Computed properties of Sr6Sn2O (P-3m1)

Sr6Sn2O was modelled from Ca6Sn2O (P-3m1) by replacing Ca by Sr.

We optimised the atoms and lattice with plane-wave PBEsol in our DFT code, keeping the symmetry. For comparison we relaxed it with the machine-learned potential MACE-MPA-0 and r2SCAN (VASP).

Computing times, on virtual CPUs of a shared AMD EPYC server
Method | k-points | One run
PBEsol (our DFT code) | 6×6×6 | 41 s on 1 CPU
r2SCAN (VASP) | 6×6×6 | not given
MACE-MPA-0 | n/a | under 1 s on 1 CPU
One run is the wall time to compute the 9-atom cell from scratch, at fixed geometry with those k-points, plus any analysis of its bands, orbitals and charges, which differs between methods.

The density of states is a broadened average over interpolated bands, and can be 20% or more from the value at the Fermi level itself. A review of the runs doubts the density of states, as the average over energy may be far from the value at the Fermi level itself, and can even change the other way.

The crystal is trigonal (P-3m1). Its primitive cell in extended XYZ format, in Å:
9
Lattice="7.3001 0 0 -3.6501 6.3221 0 0 0 6.0216" pbc="T T T"
O 0 0 0
Sr -1.836 5.275 1.45
Sr 5.486 1.048 4.572
Sr 0 2.095 1.45
Sr 3.65 4.227 4.572
Sr 1.836 5.275 1.45
Sr 1.814 1.048 4.572
Sn 0 4.215 4.531
Sn 3.65 2.107 1.491

Formation energy (eV/atom): PBEsol gives −1.022, MACE-MPA-0 gives −0.997, r2SCAN gives −1.114
Volume per atom (Å³): PBEsol gives 30.88, MACE-MPA-0 gives 31.72, r2SCAN gives 32.11
Bulk modulus (GPa): PBEsol gives 32, MACE-MPA-0 gives 29
Density of states within 0.4 eV of E_F (states/eV per atom): PBEsol gives 0.34, r2SCAN gives 0.21
Shear modulus (GPa): PBEsol gives 18, MACE-MPA-0 gives 19
Debye temperature from elasticity (K): PBEsol gives 210, MACE-MPA-0 gives 213

It has no band gap in PBEsol.

At 0 K, PBEsol finds a vibration that is very soft or unstable.